Computed properties of Ni2PtPd (P4/mmm)

Ni2PtPd was modelled from Fe2PtPd (P4/mmm; itself made from FePt by substitution) by replacing Fe by Ni.

Structure relaxed by PBE in the program VASP. Relaxed separately: the machine-learned potential MACE-MPA-0.

Computing times, on virtual CPUs of a shared server
Method | k-points | One run
PBE (VASP) | 13×13×5 | 2.6 min on 1 CPU
SCAN (VASP) | 13×13×5 | 18 min on 2 CPUs
MACE-MPA-0 | n/a | under 1 s on 1 CPU
One run is the wall time to compute the 4-atom cell from scratch, at fixed geometry with those k-points, plus any analysis of its bands, orbitals and charges, which differs between methods.

The plasma energy is the unscreened one, from the bands' slopes on the Fermi surface, which was sampled on a fine grid of its own, and not on the k-mesh. It is not the plasmon's energy, which is shifted by transitions between bands. Among metals that have been measured, Drude fits to optical data mostly come within 10% of such values for simple and noble metals. They are up to about 40% lower for transition metals and their compounds, and lower still for strongly correlated ones. The mean over directions is a root mean square. Spin-orbit coupling can matter with Pt: in tests on metals with 5d elements, it lowered the plasma energy by 5% typically and 17% at most. Bulk Ni2PtPd was computed with parallel spins. At its relaxed geometry under PBE, the lower of two antiparallel starts ends about 15 meV per magnetic atom higher, and no other order was tried.

data_Ni2PtPd
_symmetry_space_group_name_H-M 'P4/mmm'
_symmetry_Int_Tables_number 123
_cell_length_a 2.716
_cell_length_b 2.716
_cell_length_c 7.223
_cell_angle_alpha 90
_cell_angle_beta 90
_cell_angle_gamma 90
loop_
_atom_site_label
_atom_site_fract_x
_atom_site_fract_y
_atom_site_fract_z
Ni1 0 0 0.2514
Pd1 0.5 0.5 0
Pt1 0.5 0.5 0.5

At 0 K, MACE-MPA-0 finds no imaginary vibration in a supercell of 64 atoms.

Property | Method and value
Formation energy (eV/atom) | PBE gives −0.038, MACE-MPA-0 gives −0.033
Spin moment per atom (μB) | PBE gives 0.55
Volume per atom (Å³) | PBE gives 13.32, MACE-MPA-0 gives 13.32
Drude plasma energy (mean over directions), in eV | PBE gives 6.26

It has no band gap in PBE, and the states at the Fermi level are mainly Ni d.